Computed properties of Hg2Mg3ZnS6 (Cm)

This crystal was modelled from HgZn2S3 (R3m; itself made from ZnS by substitution) by replacing 75% of the Zn by Mg in an ordered pattern.

Method
The geometry is from HSE06 (our DFT code, 420 eV cutoff) under symmetry constraints. Values from r2SCAN (our DFT code) and the machine-learned potential MACE-MPA-0 follow a separate relaxation.

Computing times, on virtual CPUs of a shared Intel Xeon server
Method | k-points | One run
HSE06 (our DFT code) | 4×3×4 | 3.8 min on 2 CPUs
r2SCAN (our DFT code) | 6×4×6 | 3 min on 2 CPUs
RS-DDH (our DFT code) | 3×2×3 | 2.8 min on 1 CPU
MACE-MPA-0 | n/a | 1.1 s on 1 CPU
One run is the wall time to compute the 12-atom cell from scratch, at fixed geometry with those k-points, plus any analysis of its bands, orbitals and charges, which differs between methods. One run of RS-DDH (our DFT code) leaves out the run for its permittivity. Semilocal runs correct the energies, forces and stresses of HSE06 (our DFT code) for a coarse k-mesh, and a single run's time leaves them out.

Spin-orbit coupling is left out of the properties listed below, though the crystal holds Hg. The formation energy's elemental references include the S8 molecule. The HSE06 k-mesh is coarse, which can put its gap about 0.05 eV off.

Structure
Monoclinic, Cm (No. 8), with a = 19.798 Å, b = 4.049 Å, c = 7.022 Å, β = 96.8°
S 2a (0.8688, 0, 0.966), 2a (0.3666, 0, 0.447), 2a (0.2086, 0, 0.737), 2a (0.7108, 0, 0.236), 2a (0.5457, 0, 0.847), 2a (0.0478, 0, 0.351)
Mg 2a (0.6706, 0, 0.890), 2a (0.1727, 0, 0.391), 2a (0.3328, 0, 0.779)
Zn 2a (0.8308, 0, 0.275)
Hg 2a (0.9987, 0, 0.003), 2a (0.4962, 0, 0.496)

Stability
At 0 K, HSE06 finds no imaginary vibration at the zone centre.

Properties
Property | HSE06 | r2SCAN | MACE-MPA-0
Band gap (eV) | 2.04 | 1.47 | n/a
Formation energy (eV/atom) | −1.019 | −1.058 | −0.879
Volume per atom (Å³) | 23.29 | 23.22 | 23.95
Bulk modulus (GPa) | n/a | n/a | 56
Harmonic-mean electron mass (m_e) | n/a | 0.189 | n/a
Harmonic-mean hole mass (m_e) | n/a | 0.46 | n/a

In HSE06 the gap is direct in this ordered cell. Local-orbital LDA in the program CP2K disagrees on the band gap, giving 0.82 eV.